Computed properties of ZnCdCu4Si2Se8 (Pm)

This crystal was built from MgCu2SiSe4 (Pmn21) by replacing 50% of the Mg by Cd in an ordered pattern, then replacing Mg by Zn.

Structure relaxed by PBEsol in the program VASP. Also run on that structure: the hybrid HSE06 (VASP). Relaxed separately: the machine-learned potential PET-OMat-S+D3(BJ).

Computing times, on virtual CPUs of a shared server
Method | k-points | One run
PBEsol (VASP) | 3×4×4 | 2.2 min on 6 CPUs
mBJ (VASP) | 3×4×4 | 7.4 min on 6 CPUs
HSE06 (VASP) | 2×2×2 | 9.2 min on 8 CPUs
PET-OMat-S+D3(BJ) | n/a | under 1 s on 1 CPU
One run is the wall time to compute the 16-atom cell from scratch, at fixed geometry with those k-points, plus any analysis of its bands, orbitals and charges, which differs between methods.

Property | Method and value
Band gap (eV) | PBEsol gives 0.42, HSE06 gives 1.64
Formation energy (eV/atom) | PBEsol gives −0.372, PET-OMat-S+D3(BJ) gives −0.339
Volume per atom (Å³) | PBEsol gives 21.39, PET-OMat-S+D3(BJ) gives 21.47
Bulk modulus (GPa) | PET-OMat-S+D3(BJ) gives 69

In PBEsol the gap is direct; the valence edge is mainly Cu d and Se p. Local-orbital PBE in the program SIESTA disagrees on the volume per atom, giving 23.09 Å³.

At 0 K, PET-OMat-S+D3(BJ) finds no imaginary vibration in a supercell of 64 atoms.

data_ZnCdCu4Si2Se8
_symmetry_space_group_name_H-M 'Pm'
_symmetry_Int_Tables_number 6
_cell_length_a 6.469
_cell_length_b 7.845
_cell_length_c 6.745
_cell_angle_alpha 90
_cell_angle_beta 90.06
_cell_angle_gamma 90
loop_
_atom_site_label
_atom_site_fract_x
_atom_site_fract_y
_atom_site_fract_z
Cd1 0.9982 0.5 0.3527
Zn1 0.5049 0 0.6517
Si1 0.4994 0.5 0.6741
Si2 0.0064 0 0.3282
Cu1 0.9912 0.2411 0.822
Cu2 0.4967 0.2459 0.1708
Se1 0.6256 0.2589 0.8367
Se2 0.1286 0.23 0.1537
Se3 0.1456 0.5 0.7134
Se4 0.647 0 0.3178
Se5 0.5918 0.5 0.3447
Se6 0.123 0 0.651